Relaxed structures: RbIrAsO6

In RbIrAsO6, every As atom was replaced by P, Sb or Bi. Each began in the structure of RbIrAsO6, and the atoms and the lattice relaxed within its symmetry.

RbIrAsO6 (P312), spin-polarized, relaxed in PBEsol (VASP) (doubtful):
{"group": "P312", "cell": {"a": 5.079, "c": 6.294}, "sites": [["As", "1b", 0, 0, 0.5], ["Ir", "1f", "2/3", "1/3", 0.5], ["O", "6l", 0.3239, 0.0557, 0.6715], ["Rb", "1c", "1/3", "2/3", 0]]}

RbIrPO6 (P312), spin-polarized, relaxed in PBEsol (VASP) (doubtful):
{"group": "P312", "cell": {"a": 4.9, "c": 6.292}, "sites": [["Ir", "1f", "2/3", "1/3", 0.5], ["O", "6l", 0.2998, 0.0338, 0.659], ["P", "1b", 0, 0, 0.5], ["Rb", "1c", "1/3", "2/3", 0]]}

RbIrSbO6 (P312), spin-polarized, relaxed in PBEsol (VASP) (doubtful):
{"group": "P312", "cell": {"a": 5.296, "c": 6.259}, "sites": [["Ir", "1f", "2/3", "1/3", 0.5], ["O", "6l", 0.3451, 0.0613, 0.6771], ["Rb", "1c", "1/3", "2/3", 0], ["Sb", "1b", 0, 0, 0.5]]}

RbIrBiO6 (P312), spin-polarized, relaxed in PBEsol (VASP) (doubtful):
{"group": "P312", "cell": {"a": 5.503, "c": 6.154}, "sites": [["Bi", "1b", 0, 0, 0.5], ["Ir", "1f", "2/3", "1/3", 0.5], ["O", "6l", 0.3706, 0.0616, 0.6785], ["Rb", "1c", "1/3", "2/3", 0]]}

RbIrSbO6 (P312), held on the lattice of RbIrAsO6, relaxed in r2SCAN (VASP):
{"group": "P312", "cell": {"a": 5.044, "c": 6.383}, "sites": [["Ir", "1f", "2/3", "1/3", 0.5], ["O", "6l", 0.3409, 0.0409, 0.6746], ["Rb", "1c", "1/3", "2/3", 0], ["Sb", "1b", 0, 0, 0.5]]}

RbIrSbO6 (P312), held on the lattice of RbIrAsO6, relaxed in PBEsol (VASP):
{"group": "P312", "cell": {"a": 5.079, "c": 6.294}, "sites": [["Ir", "1f", "2/3", "1/3", 0.5], ["O", "6l", 0.3438, 0.0424, 0.6766], ["Rb", "1c", "1/3", "2/3", 0], ["Sb", "1b", 0, 0, 0.5]]}
